Relaxed structures: La2O3

In La2O3, every La atom was replaced by Y or Lu. Each began in the structure of La2O3, and the atoms and the lattice relaxed within its symmetry.

Lu2O3 (started in P-3m1), relaxed in PBE (CP2K):
{"group": "C2/m", "cell": {"a": 6.217, "b": 3.597, "c": 5.821, "beta": 90.11}, "sites": [["Lu", "4i", 0.1673, 0, 0.7509], ["O", "2b", 0, 0.5, 0], ["O", "4i", 0.1667, 0, 0.3536]]}

Y2O3 (C2/m), held on the lattice of La2O3, relaxed in PBEsol (VASP):
{"group": "C2/m", "cell": {"a": 6.76, "b": 3.906, "c": 6.036, "beta": 90.03}, "sites": [["O", "2b", 0, 0.5, 0], ["O", "4i", 0.1667, 0, 0.3569], ["Y", "4i", 0.1669, 0, 0.7391]]}

Y2O3 (C2/m), held on the lattice of La2O3, relaxed in PBE (CP2K):
{"group": "C2/m", "cell": {"a": 6.85, "b": 3.956, "c": 6.217, "beta": 90.02}, "sites": [["O", "2b", 0, 0.5, 0], ["O", "4i", 0.1667, 0, 0.3589], ["Y", "4i", 0.1668, 0, 0.7365]]}
